Monoclinic KNa2TaNb2O9 from first principles

KNa2TaNb2O9 was modelled from K3TaNb2O9 (Pm; itself made from KNbO3 by substitution) by replacing 66.7% of the K by Na in an ordered pattern.

How was it computed?
We optimised the atoms and lattice with plane-wave r2SCAN in VASP, keeping the symmetry. For comparison we relaxed it with PBEsol (VASP).

Computing times, on virtual CPUs of a shared server
Method | k-points | One run
r2SCAN (VASP) | 6×5×5 | not given
r2SCAN (GPAW) | 6×5×5 | 17 min on 8 CPUs
PBEsol (VASP) | 6×5×5 | not given
revTPSS (VASP) | 6×5×5 | not given
One run is the wall time to compute the 15-atom cell from scratch, at fixed geometry with those k-points, plus any analysis of its bands, orbitals and charges, which differs between methods.

Where are the atoms?
The crystal is monoclinic, Pm (No. 6), with a = 5.662 Å, b = 3.942 Å, c = 8.867 Å, β = 107.8°. Its sites are O 1b (0.306, 1/2, 0.664), 1a (0.656, 0, 0.827), 1a (0.155, 0, 0.836), 1b (0.982, 1/2, 0.000), 1a (0.317, 0, 0.168), 1a (0.824, 0, 0.174), 1b (0.644, 1/2, 0.339), 1a (0.974, 0, 0.512), 1a (0.459, 0, 0.490); K 1b (0.504, 1/2, 0.006); Na 1b (0.206, 1/2, 0.342), 1b (0.871, 1/2, 0.685); Nb 1a (0.013, 0, 0.007), 1a (0.681, 0, 0.344); Ta 1a (0.343, 0, 0.670).

What does the calculation predict?
Band gap (eV): r2SCAN gives 2.43, PBEsol gives 1.88
Formation energy (eV/atom): r2SCAN gives −2.834, PBEsol gives −2.648
Volume per atom (Å³): r2SCAN gives 12.56, PBEsol gives 12.47
Harmonic-mean electron mass (m_e): r2SCAN gives 0.503, PBEsol gives 0.435

In r2SCAN the gap is indirect; the valence edge is mainly O p; the conduction edge is mainly Nb d and Ta d. Local-orbital PBE in the program CP2K has no result, as its relaxation didn't settle in 14 steps.

What is known of its stability?
At 0 K, the machine-learned potential MACE-MPA-0+D3(BJ) finds it unstable, with imaginary vibration at the zone centre (down to 42i cm⁻¹).